Computed properties of Y3La3Ta2O14 (C2)

This crystal was modelled from Y3Lu3Ta2O14 (C2; itself made from Y3TaO7 by substitution) by replacing Lu by La.

Structure relaxed by r2SCAN in the program VASP. Also run on that structure: the hybrid HSE06 (VASP). Relaxed separately: PBEsol (VASP).

Computing times, on virtual CPUs of a shared Intel Xeon server
Method | k-points | One run
r2SCAN (VASP) | 4×4×3 | not given
r2SCAN (GPAW) | 4×4×3 | 1.9 h on 8 CPUs
PBEsol (VASP) | 4×4×3 | not given
HSE06 (VASP) | 2×2×2 | not given
One run is the wall time to compute the 22-atom cell from scratch, at fixed geometry with those k-points, plus any analysis of its bands, orbitals and charges, which differs between methods.

data_Y3La3Ta2O14
_symmetry_space_group_name_H-M 'C2'
_symmetry_Int_Tables_number 5
_cell_length_a 10.742
_cell_length_b 7.669
_cell_length_c 7.634
_cell_angle_alpha 90
_cell_angle_beta 90.02
_cell_angle_gamma 90
loop_
_atom_site_label
_atom_site_fract_x
_atom_site_fract_y
_atom_site_fract_z
O1 0.4419 0.4985 0.2501
O2 0.138 0.5048 0.241
O3 0.1279 0.4888 0.7665
O4 0.1196 0.7992 0.0332
O5 0.1232 0.2025 0.4901
O6 0.3742 0.3254 0.5504
O7 0.128 0.1771 0.0267
Y1 0.2323 0.233 0.7612
Y2 0 0.5355 0
La1 0.266 0.2636 0.2544
La2 0 0.4797 0.5
Ta1 0 0.9997 0
Ta2 0 0.9995 0.5

At 0 K, the machine-learned potential MACE-MPA-0 finds no imaginary vibration at the zone centre.

Property | Method and value
Band gap (eV) | r2SCAN gives 4.11, HSE06 gives 5.14, PBEsol gives 3.57
Formation energy (eV/atom) | r2SCAN gives −3.729, PBEsol gives −3.492
Volume per atom (Å³) | r2SCAN gives 14.29, PBEsol gives 14.02
Harmonic-mean hole mass (m_e) | r2SCAN gives 2.10, PBEsol gives 2.13

In r2SCAN the gap is indirect; the valence edge is mainly O p; the conduction edge is mainly Ta d. mBJ in the program VASP has no result, as it failed a test of convergence.